Relaxed structures: CS2

The crystal structure of CS2 was changed from Cmce to octahedral (1T), trigonal prismatic (2H) or pyrite. The composition was held, and the atoms and the lattice relaxed within each structure's symmetry.

CS2 (Cmce), relaxed in r2SCAN+rVV10 (our DFT code):
{"group": "Cmce", "cell": {"a": 6.129, "b": 5.367, "c": 9.207}, "sites": [["C", "4a", 0, 0, 0], ["S", "8f", 0, 0.1989, 0.1225]]}

CS2 (Cmce), relaxed in LDA (VASP):
{"group": "Cmce", "cell": {"a": 5.74, "b": 5.23, "c": 8.726}, "sites": [["C", "4a", 0, 0, 0], ["S", "8f", 0, 0.2022, 0.1299]]}

CS2 (P-3m1), unstable to distortion according to a learned potential, relaxed in r2SCAN+rVV10 (our DFT code):
{"group": "P-3m1", "cell": {"a": 2.907, "c": 5.833}, "sites": [["C", "1a", 0, 0, 0], ["S", "2d", "1/3", "2/3", 0.2135]]}

CS2 (P-3m1), unstable to distortion according to a learned potential, relaxed in rVV10 (our DFT code):
{"group": "P-3m1", "cell": {"a": 2.956, "c": 5.849}, "sites": [["C", "1a", 0, 0, 0], ["S", "2d", "1/3", "2/3", 0.2168]]}

CS2 (P-3m1), unstable to distortion according to a learned potential, relaxed in LDA (VASP):
{"group": "P-3m1", "cell": {"a": 2.859, "c": 5.705}, "sites": [["C", "1a", 0, 0, 0], ["S", "2d", "1/3", "2/3", 0.2164]]}

CS2 (P63/mmc), unstable to distortion according to a learned potential, relaxed in r2SCAN+rVV10 (our DFT code):
{"group": "P6_3/mmc", "cell": {"a": 2.795, "c": 12.22}, "sites": [["C", "2c", "1/3", "2/3", 0.25], ["S", "4f", "1/3", "2/3", 0.6352]]}

CS2 (P63/mmc), unstable to distortion according to a learned potential, relaxed in rVV10 (our DFT code):
{"group": "P6_3/mmc", "cell": {"a": 2.876, "c": 12.068}, "sites": [["C", "2c", "1/3", "2/3", 0.25], ["S", "4f", "1/3", "2/3", 0.632]]}

CS2 (P63/mmc), unstable to distortion according to a learned potential, relaxed in LDA (VASP):
{"group": "P6_3/mmc", "cell": {"a": 2.741, "c": 11.937}, "sites": [["C", "2c", "1/3", "2/3", 0.25], ["S", "4f", "1/3", "2/3", 0.634]]}

CS2 (Pa-3), unstable to distortion according to a learned potential, relaxed in r2SCAN+rVV10 (our DFT code):
{"group": "Pa-3", "cell": {"a": 5.618}, "sites": [["C", "4a", 0, 0, 0], ["S", "8c", 0.1042, 0.6042, 0.8958]]}

CS2 (Pa-3), unstable to distortion according to a learned potential, relaxed in rVV10 (our DFT code):
{"group": "Pa-3", "cell": {"a": 5.739}, "sites": [["C", "4a", 0, 0, 0], ["S", "8c", 0.1032, 0.6032, 0.8968]]}

CS2 (Pa-3), unstable to distortion according to a learned potential, relaxed in LDA (VASP):
{"group": "Pa-3", "cell": {"a": 5.479}, "sites": [["C", "4a", 0, 0, 0], ["S", "8c", 0.1081, 0.6081, 0.8919]]}
